Relaxed structures: Li2AgCd

Films of Li2AgCd with (110) faces were cut to different thicknesses. Each has the bulk's composition, and bare surfaces. The in-plane lattice was held at the bulk's, and all atoms relaxed.

The (110) surface of Li2AgCd (F-43m), 4.6 Å film, relaxed in PBEsol:
8
Lattice="6.4596 0 0 0 4.5676 0 0 0 15.2838" pbc="T T F"
Li 6.254 2.284 6.035
Cd 3.372 2.284 6.27
Li 1.794 0 6.633
Ag 4.73 0 6.998
Ag 1.5 2.284 8.286
Li 5.023 2.284 8.65
Cd 0.142 0 9.014
Li 3.024 0 9.248

The (110) surface of Li2AgCd (F-43m), 6.9 Å film, relaxed in PBEsol:
12
Lattice="6.4596 0 0 0 4.5676 0 0 0 17.5676" pbc="T T F"
Li 1.694 0 6.492
Li 6.357 2.284 6.509
Cd 3.28 2.284 6.572
Ag 4.781 0 6.699
Cd 0.097 0 8.784
Li 3.152 0 8.784
Ag 1.587 2.284 8.784
Li 4.927 2.284 8.784
Ag 4.781 0 10.868
Cd 3.28 2.284 10.995
Li 1.694 0 11.076
Li 6.357 2.284 11.059

The (110) surface of Li2AgCd (F-43m), 9.1 Å film, relaxed in PBEsol:
16
Lattice="6.4596 0 0 0 4.5676 0 0 0 19.8515" pbc="T T F"
Cd 3.271 2.284 6.353
Li 6.365 2.284 6.396
Li 1.709 0 6.663
Ag 4.764 0 6.741
Ag 1.633 2.284 8.622
Li 4.839 2.284 8.681
Cd 0.024 0 8.889
Li 3.235 0 9.007
Li 0.005 2.284 10.844
Cd 3.254 2.284 10.963
Li 1.609 0 11.171
Ag 4.862 0 11.23
Ag 1.534 2.284 13.11
Li 4.939 2.284 13.188
Cd 0.041 0 13.498
Li 3.135 0 13.455

The (110) surface of Li2AgCd (F-43m), 11.4 Å film, relaxed in PBEsol:
20
Lattice="6.4596 0 0 0 4.5676 0 0 0 22.1353" pbc="T T F"
Li 1.713 0 6.507
Cd 3.273 2.284 6.502
Li 6.321 2.284 6.471
Ag 4.754 0 6.706
Ag 1.616 2.284 8.713
Cd 0.051 0 8.784
Li 3.209 0 8.936
Li 4.88 2.284 8.88
Li 1.574 0 11.068
Ag 4.89 0 11.068
Li 0.068 2.284 11.068
Cd 3.2 2.284 11.068
Li 3.209 0 13.199
Li 4.88 2.284 13.255
Cd 0.051 0 13.352
Ag 1.616 2.284 13.423
Ag 4.754 0 15.43
Li 1.713 0 15.629
Cd 3.273 2.284 15.633
Li 6.321 2.284 15.664
